Relaxed structures: Zr2GeC

Biaxial strain was applied to Zr2GeC in the (0001) plane. Positive strain is tensile. The atoms and the rest of the lattice relaxed, so that the only stress is the imposed one.

Zr2GeC (P63/mmc), relaxed in LDA (VASP):
{"group": "P6_3/mmc", "cell": {"a": 3.286, "c": 13.601}, "sites": [["C", "2a", 0, 0, 0], ["Ge", "2c", "1/3", "2/3", 0.25], ["Zr", "4f", "1/3", "2/3", 0.5929]]}

Zr2GeC (P63/mmc), +0.75% biaxial strain in the (0001) plane, relaxed in r2SCAN (our DFT code):
{"group": "P6_3/mmc", "cell": {"a": 3.367, "c": 13.619}, "sites": [["C", "2a", 0, 0, 0], ["Ge", "2c", "1/3", "2/3", 0.25], ["Zr", "4f", "1/3", "2/3", 0.5929]]}

Zr2GeC (P63/mmc), +0.75% biaxial strain in the (0001) plane, relaxed in PBEsol (our DFT code):
{"group": "P6_3/mmc", "cell": {"a": 3.325, "c": 13.601}, "sites": [["C", "2a", 0, 0, 0], ["Ge", "2c", "1/3", "2/3", 0.25], ["Zr", "4f", "1/3", "2/3", 0.5927]]}

Zr2GeC (P63/mmc), +0.75% biaxial strain in the (0001) plane, relaxed in HSE06 (our DFT code):
{"group": "P6_3/mmc", "cell": {"a": 3.34, "c": 13.69}, "sites": [["C", "2a", 0, 0, 0], ["Ge", "2c", "1/3", "2/3", 0.25], ["Zr", "4f", "1/3", "2/3", 0.5918]]}

Zr2GeC (P63/mmc), +1.5% biaxial strain in the (0001) plane, relaxed in r2SCAN (our DFT code):
{"group": "P6_3/mmc", "cell": {"a": 3.392, "c": 13.546}, "sites": [["C", "2a", 0, 0, 0], ["Ge", "2c", "1/3", "2/3", 0.25], ["Zr", "4f", "1/3", "2/3", 0.593]]}

Zr2GeC (P63/mmc), +1.5% biaxial strain in the (0001) plane, relaxed in PBEsol (our DFT code):
{"group": "P6_3/mmc", "cell": {"a": 3.35, "c": 13.526}, "sites": [["C", "2a", 0, 0, 0], ["Ge", "2c", "1/3", "2/3", 0.25], ["Zr", "4f", "1/3", "2/3", 0.5927]]}

Zr2GeC (P63/mmc), +1.5% biaxial strain in the (0001) plane, relaxed in HSE06 (our DFT code):
{"group": "P6_3/mmc", "cell": {"a": 3.365, "c": 13.623}, "sites": [["C", "2a", 0, 0, 0], ["Ge", "2c", "1/3", "2/3", 0.25], ["Zr", "4f", "1/3", "2/3", 0.5918]]}

Zr2GeC (P63/mmc), +2.25% biaxial strain in the (0001) plane, relaxed in r2SCAN (our DFT code):
{"group": "P6_3/mmc", "cell": {"a": 3.417, "c": 13.471}, "sites": [["C", "2a", 0, 0, 0], ["Ge", "2c", "1/3", "2/3", 0.25], ["Zr", "4f", "1/3", "2/3", 0.5931]]}

Zr2GeC (P63/mmc), +2.25% biaxial strain in the (0001) plane, relaxed in PBEsol (our DFT code):
{"group": "P6_3/mmc", "cell": {"a": 3.375, "c": 13.455}, "sites": [["C", "2a", 0, 0, 0], ["Ge", "2c", "1/3", "2/3", 0.25], ["Zr", "4f", "1/3", "2/3", 0.5927]]}

Zr2GeC (P63/mmc), +2.25% biaxial strain in the (0001) plane, relaxed in LDA (VASP):
{"group": "P6_3/mmc", "cell": {"a": 3.36, "c": 13.374}, "sites": [["C", "2a", 0, 0, 0], ["Ge", "2c", "1/3", "2/3", 0.25], ["Zr", "4f", "1/3", "2/3", 0.5929]]}

Zr2GeC (P63/mmc), +2.25% biaxial strain in the (0001) plane, relaxed in HSE06 (our DFT code):
{"group": "P6_3/mmc", "cell": {"a": 3.39, "c": 13.554}, "sites": [["C", "2a", 0, 0, 0], ["Ge", "2c", "1/3", "2/3", 0.25], ["Zr", "4f", "1/3", "2/3", 0.5919]]}

Zr2GeC (P63/mmc), +2.25% biaxial strain in the (0001) plane, other dimensions held, relaxed in r2SCAN (our DFT code):
{"group": "P6_3/mmc", "cell": {"a": 3.417, "c": 13.694}, "sites": [["C", "2a", 0, 0, 0], ["Ge", "2c", "1/3", "2/3", 0.25], ["Zr", "4f", "1/3", "2/3", 0.5922]]}

Zr2GeC (P63/mmc), +2.25% biaxial strain in the (0001) plane, other dimensions held, relaxed in PBEsol (our DFT code):
{"group": "P6_3/mmc", "cell": {"a": 3.375, "c": 13.677}, "sites": [["C", "2a", 0, 0, 0], ["Ge", "2c", "1/3", "2/3", 0.25], ["Zr", "4f", "1/3", "2/3", 0.5919]]}

Zr2GeC (P63/mmc), +2.25% biaxial strain in the (0001) plane, other dimensions held, relaxed in HSE06 (our DFT code):
{"group": "P6_3/mmc", "cell": {"a": 3.39, "c": 13.759}, "sites": [["C", "2a", 0, 0, 0], ["Ge", "2c", "1/3", "2/3", 0.25], ["Zr", "4f", "1/3", "2/3", 0.591]]}
